Relaxed structures: SnPt2Se6

One point defect at a time was put into SnPt2Se6: Sn-on-Se antisite; Pt-on-Se antisite; Se-on-Sn antisite. The perfect cell has 36 atoms. Its lattice was held, and the atoms relaxed.

A neutral Sn-on-Se antisite in SnPt2Se6 (R-3), 36-atom cell, relaxed in PBE+D3(BJ):
36
Lattice="3.8035 6.5879 5.1657 -7.6071 0 5.1657 3.8035 -6.5879 5.1657" pbc="T T T"
Sn -0.031 0.008 0.076
Se 0.122 -2.117 3.797
Se -1.865 0.842 3.766
Se 1.79 1.134 3.768
Pt 1.925 3.291 5.124
Pt 1.877 -3.307 5.19
Pt -3.829 0.002 5.169
Pt 0.036 -0.023 5.184
Se -3.93 2.139 6.48
Se 0.134 2.148 6.495
Se 0.107 -4.437 6.583
Se 1.786 -1.198 6.571
Se -5.574 -1.118 6.601
Se -1.84 -0.98 6.589
Se 3.77 2.34 6.573
Se 1.746 5.356 6.558
Se 3.687 -4.282 6.67
Sn -0.189 -2.102 8.724
Se 4.002 -2.079 8.904
Se 1.951 0.966 8.929
Se -1.83 -5.428 8.968
Se -3.83 -2.351 8.993
Se 5.573 1.158 8.986
Se -1.768 1.26 8.971
Se -3.756 4.261 8.991
Se -0.167 4.462 8.998
Sn 1.955 -3.34 10.222
Pt -1.967 -3.328 10.323
Sn -3.753 0.019 10.325
Pt 0.019 0.068 10.259
Sn 1.877 3.284 10.329
Pt 3.797 -0.012 10.352
Pt -1.902 3.326 10.424
Se -1.688 -1.18 11.617
Se 1.847 -0.975 11.628
Se -0.084 2.192 11.811

A neutral Pt-on-Se antisite in SnPt2Se6 (R-3), 36-atom cell, relaxed in PBE+D3(BJ):
36
Lattice="3.8035 6.5879 5.1657 -7.6071 0 5.1657 3.8035 -6.5879 5.1657" pbc="T T T"
Sn 0 0.02 0.052
Se 0.124 -2.109 3.823
Se -1.869 0.893 3.78
Se 1.763 1.133 3.827
Pt 1.894 -3.279 5.204
Pt -3.791 -0.01 5.169
Pt -0.016 -0.003 5.216
Pt 1.887 3.295 5.15
Se -3.881 2.127 6.488
Se 0.061 2.187 6.487
Se 3.801 -4.194 6.586
Se -5.548 -1.143 6.578
Se -1.847 -1.015 6.623
Se 3.752 2.348 6.58
Se 1.759 5.397 6.576
Se 0.124 -4.295 6.691
Se 1.652 -1.234 6.672
Pt -0.059 -2.192 8.553
Se 3.968 -2.066 8.942
Se -1.766 -5.412 8.96
Se -3.784 -2.354 8.968
Se 1.94 0.946 8.95
Se -1.794 1.19 8.955
Se 5.558 1.175 9.025
Se -3.769 4.255 8.997
Se -0.157 4.439 8.992
Sn 1.777 -3.232 10.126
Pt 0.011 -0.021 10.235
Pt -1.859 -3.286 10.278
Sn 1.885 3.274 10.336
Sn -3.774 0.001 10.359
Pt 3.795 0.001 10.391
Pt -1.906 3.286 10.4
Se -1.681 -1.203 11.611
Se 1.86 -0.99 11.638
Se -0.11 2.073 11.729

A neutral Se-on-Sn antisite in SnPt2Se6 (R-3), 36-atom cell, relaxed in PBE+D3(BJ):
{"group": "R-3", "cell": {"a": 13.176, "c": 15.497}, "sites": [["Pt", "6c", 0, 0, 0.3367], ["Pt", "18f", 0.0011, 0.5015, 0.6658], ["Se", "3a", 0, 0, 0], ["Se", "18f", 0.0006, 0.3222, 0.9102], ["Se", "18f", 0.0029, 0.1759, 0.0888], ["Se", "18f", 0.0107, 0.1648, 0.7542], ["Se", "18f", 0.0134, 0.843, 0.5768], ["Sn", "9e", 0, 0.5, 0]]}
